Relaxed structures: Ti2TaMoC3

Biaxial strain was applied to Ti2TaMoC3 in the (010) plane. Positive strain is tensile. Indices refer to the conventional cell of the ordered crystal (P-1). The atoms and the rest of the lattice relaxed, so that the only stress is the imposed one.

Ti2TaMoC3 (P-1), -1% biaxial strain in the (010) plane, relaxed in r2SCAN:
{"group": "P-1", "cell": {"a": 5.275, "b": 6.094, "c": 6.159, "alpha": 60.56, "beta": 72.63, "gamma": 89.32}, "sites": [["C", "1a", 0, 0, 0], ["C", "1g", 0, 0.5, 0.5], ["C", "2i", 0.4973, 0.2461, 0.5], ["C", "2i", 0.4984, 0.7475, 0.9963], ["Mo", "2i", 0.2509, 0.8685, 0.2392], ["Ta", "2i", 0.2493, 0.3705, 0.7451], ["Ti", "2i", 0.2672, 0.3804, 0.2488], ["Ti", "2i", 0.2684, 0.883, 0.7461]]}

Ti2TaMoC3 (P-1), -1% biaxial strain in the (010) plane, relaxed in PBEsol:
{"group": "P-1", "cell": {"a": 5.237, "b": 6.054, "c": 6.12, "alpha": 60.58, "beta": 72.65, "gamma": 89.36}, "sites": [["C", "1a", 0, 0, 0], ["C", "1g", 0, 0.5, 0.5], ["C", "2i", 0.4981, 0.2455, 0.5002], ["C", "2i", 0.4982, 0.7479, 0.9958], ["Mo", "2i", 0.2518, 0.8686, 0.2397], ["Ta", "2i", 0.2492, 0.3712, 0.746], ["Ti", "2i", 0.2668, 0.3799, 0.2494], ["Ti", "2i", 0.2673, 0.883, 0.7462]]}

Ti2TaMoC3 (P-1), -1% biaxial strain in the (010) plane, relaxed in HSE06:
{"group": "P-1", "cell": {"a": 5.247, "b": 6.068, "c": 6.133, "alpha": 60.54, "beta": 72.4, "gamma": 89.13}, "sites": [["C", "1a", 0, 0, 0], ["C", "1g", 0, 0.5, 0.5], ["C", "2i", 0.4985, 0.2452, 0.4993], ["C", "2i", 0.4985, 0.7476, 0.9952], ["Mo", "2i", 0.2507, 0.8675, 0.2388], ["Ta", "2i", 0.2495, 0.3702, 0.7454], ["Ti", "2i", 0.2681, 0.3808, 0.2494], ["Ti", "2i", 0.2687, 0.8841, 0.7461]]}

Ti2TaMoC3 (P-1), -0.5% biaxial strain in the (010) plane, relaxed in r2SCAN:
{"group": "P-1", "cell": {"a": 5.302, "b": 6.124, "c": 6.155, "alpha": 60.39, "beta": 72.51, "gamma": 89.32}, "sites": [["C", "1a", 0, 0, 0], ["C", "1g", 0, 0.5, 0.5], ["C", "2i", 0.4976, 0.2466, 0.4998], ["C", "2i", 0.499, 0.7479, 0.9961], ["Mo", "2i", 0.251, 0.8674, 0.2398], ["Ta", "2i", 0.2491, 0.3698, 0.7456], ["Ti", "2i", 0.268, 0.3809, 0.2487], ["Ti", "2i", 0.2693, 0.8833, 0.7462]]}

Ti2TaMoC3 (P-1), -0.5% biaxial strain in the (010) plane, relaxed in PBEsol:
{"group": "P-1", "cell": {"a": 5.264, "b": 6.084, "c": 6.115, "alpha": 60.4, "beta": 72.54, "gamma": 89.36}, "sites": [["C", "1a", 0, 0, 0], ["C", "1g", 0, 0.5, 0.5], ["C", "2i", 0.4984, 0.246, 0.5], ["C", "2i", 0.4988, 0.7484, 0.9955], ["Mo", "2i", 0.2519, 0.8678, 0.2401], ["Ta", "2i", 0.249, 0.3705, 0.7463], ["Ti", "2i", 0.2676, 0.3805, 0.2493], ["Ti", "2i", 0.2681, 0.8833, 0.7463]]}

Ti2TaMoC3 (P-1), -0.5% biaxial strain in the (010) plane, relaxed in HSE06:
{"group": "P-1", "cell": {"a": 5.273, "b": 6.099, "c": 6.128, "alpha": 60.37, "beta": 72.29, "gamma": 89.13}, "sites": [["C", "1a", 0, 0, 0], ["C", "1g", 0, 0.5, 0.5], ["C", "2i", 0.4987, 0.2457, 0.499], ["C", "2i", 0.499, 0.748, 0.995], ["Mo", "2i", 0.2506, 0.8664, 0.2394], ["Ta", "2i", 0.2494, 0.3694, 0.7458], ["Ti", "2i", 0.2689, 0.3813, 0.2492], ["Ti", "2i", 0.2696, 0.8844, 0.7462]]}

Ti2TaMoC3 (P-1), +0.5% biaxial strain in the (010) plane, relaxed in r2SCAN:
{"group": "P-1", "cell": {"a": 5.355, "b": 6.148, "c": 6.172, "alpha": 60.28, "beta": 73.07, "gamma": 72.28}, "sites": [["C", "1a", 0, 0, 0], ["C", "1b", 0, 0, 0.5], ["C", "2i", 0.4981, 0.747, 0.7524], ["C", "2i", 0.4997, 0.2557, 0.7488], ["Mo", "2i", 0.2512, 0.1062, 0.1348], ["Ta", "2i", 0.2487, 0.1147, 0.6319], ["Ti", "2i", 0.2697, 0.6306, 0.618], ["Ti", "2i", 0.271, 0.6304, 0.116]]}

Ti2TaMoC3 (P-1), +0.5% biaxial strain in the (010) plane, relaxed in PBEsol:
{"group": "P-1", "cell": {"a": 5.317, "b": 6.107, "c": 6.131, "alpha": 60.29, "beta": 73.06, "gamma": 72.31}, "sites": [["C", "1a", 0, 0, 0], ["C", "1b", 0, 0, 0.5], ["C", "2i", 0.4991, 0.7465, 0.753], ["C", "2i", 0.4999, 0.2558, 0.7493], ["Mo", "2i", 0.2522, 0.1069, 0.1339], ["Ta", "2i", 0.2487, 0.1162, 0.6309], ["Ti", "2i", 0.2692, 0.6308, 0.6183], ["Ti", "2i", 0.2699, 0.6305, 0.1159]]}

Ti2TaMoC3 (P-1), +0.5% biaxial strain in the (010) plane, relaxed in HSE06:
{"group": "P-1", "cell": {"a": 5.326, "b": 6.121, "c": 6.143, "alpha": 60.3, "beta": 73.05, "gamma": 72.07}, "sites": [["C", "1a", 0, 0, 0], ["C", "1b", 0, 0, 0.5], ["C", "2i", 0.4992, 0.7452, 0.7533], ["C", "2i", 0.4998, 0.2567, 0.7487], ["Mo", "2i", 0.2506, 0.1048, 0.1359], ["Ta", "2i", 0.2491, 0.1145, 0.6323], ["Ti", "2i", 0.2705, 0.6315, 0.6175], ["Ti", "2i", 0.2713, 0.6315, 0.115]]}

Ti2TaMoC3 (P-1), +1% biaxial strain in the (010) plane, relaxed in r2SCAN:
{"group": "P-1", "cell": {"a": 5.382, "b": 6.145, "c": 6.171, "alpha": 60.63, "beta": 72.96, "gamma": 72.16}, "sites": [["C", "1a", 0, 0, 0], ["C", "1b", 0, 0, 0.5], ["C", "2i", 0.4984, 0.7472, 0.7519], ["C", "2i", 0.499, 0.2556, 0.7492], ["Mo", "2i", 0.2513, 0.1057, 0.1359], ["Ta", "2i", 0.2486, 0.1143, 0.6328], ["Ti", "2i", 0.2706, 0.6311, 0.6174], ["Ti", "2i", 0.2719, 0.6309, 0.1157]]}

Ti2TaMoC3 (P-1), +1% biaxial strain in the (010) plane, relaxed in PBEsol:
{"group": "P-1", "cell": {"a": 5.343, "b": 6.103, "c": 6.129, "alpha": 60.65, "beta": 72.96, "gamma": 72.2}, "sites": [["C", "1a", 0, 0, 0], ["C", "1b", 0, 0, 0.5], ["C", "2i", 0.4992, 0.2556, 0.7497], ["C", "2i", 0.4994, 0.7468, 0.7525], ["Mo", "2i", 0.2524, 0.1064, 0.1349], ["Ta", "2i", 0.2485, 0.1159, 0.6316], ["Ti", "2i", 0.2701, 0.6313, 0.6178], ["Ti", "2i", 0.2708, 0.631, 0.1156]]}

Ti2TaMoC3 (P-1), +1% biaxial strain in the (010) plane, relaxed in HSE06:
{"group": "P-1", "cell": {"a": 5.353, "b": 6.118, "c": 6.142, "alpha": 60.65, "beta": 72.95, "gamma": 71.96}, "sites": [["C", "1a", 0, 0, 0], ["C", "1b", 0, 0, 0.5], ["C", "2i", 0.4992, 0.2566, 0.7491], ["C", "2i", 0.4994, 0.7455, 0.7528], ["Mo", "2i", 0.2506, 0.1043, 0.1371], ["Ta", "2i", 0.2489, 0.1142, 0.6332], ["Ti", "2i", 0.2714, 0.6319, 0.617], ["Ti", "2i", 0.2721, 0.632, 0.1146]]}

Ti2TaMoC3 (P-1), +1% biaxial strain in the (010) plane, other dimensions held, relaxed in r2SCAN:
{"group": "P-1", "cell": {"a": 5.382, "b": 6.171, "c": 6.195, "alpha": 60.36, "beta": 73.06, "gamma": 72.27}, "sites": [["C", "1a", 0, 0, 0], ["C", "1b", 0, 0, 0.5], ["C", "2i", 0.4985, 0.7472, 0.752], ["C", "2i", 0.499, 0.2556, 0.749], ["Mo", "2i", 0.2514, 0.1048, 0.1357], ["Ta", "2i", 0.2489, 0.1135, 0.6327], ["Ti", "2i", 0.271, 0.6311, 0.6172], ["Ti", "2i", 0.2725, 0.631, 0.1156]]}

Ti2TaMoC3 (P-1), +1% biaxial strain in the (010) plane, other dimensions held, relaxed in PBEsol:
{"group": "P-1", "cell": {"a": 5.343, "b": 6.131, "c": 6.155, "alpha": 60.35, "beta": 73.05, "gamma": 72.31}, "sites": [["C", "1a", 0, 0, 0], ["C", "1b", 0, 0, 0.5], ["C", "2i", 0.499, 0.2556, 0.7495], ["C", "2i", 0.4996, 0.7468, 0.7526], ["Mo", "2i", 0.2524, 0.1056, 0.1347], ["Ta", "2i", 0.2488, 0.115, 0.6316], ["Ti", "2i", 0.2706, 0.6314, 0.6175], ["Ti", "2i", 0.2714, 0.6311, 0.1154]]}

Ti2TaMoC3 (P-1), +1% biaxial strain in the (010) plane, other dimensions held, relaxed in HSE06:
{"group": "P-1", "cell": {"a": 5.353, "b": 6.146, "c": 6.166, "alpha": 60.38, "beta": 73.05, "gamma": 72.07}, "sites": [["C", "1a", 0, 0, 0], ["C", "1b", 0, 0, 0.5], ["C", "2i", 0.4991, 0.2566, 0.7489], ["C", "2i", 0.4995, 0.7454, 0.7529], ["Mo", "2i", 0.2508, 0.1034, 0.1369], ["Ta", "2i", 0.2492, 0.1134, 0.6331], ["Ti", "2i", 0.2718, 0.632, 0.6168], ["Ti", "2i", 0.2727, 0.6321, 0.1145]]}
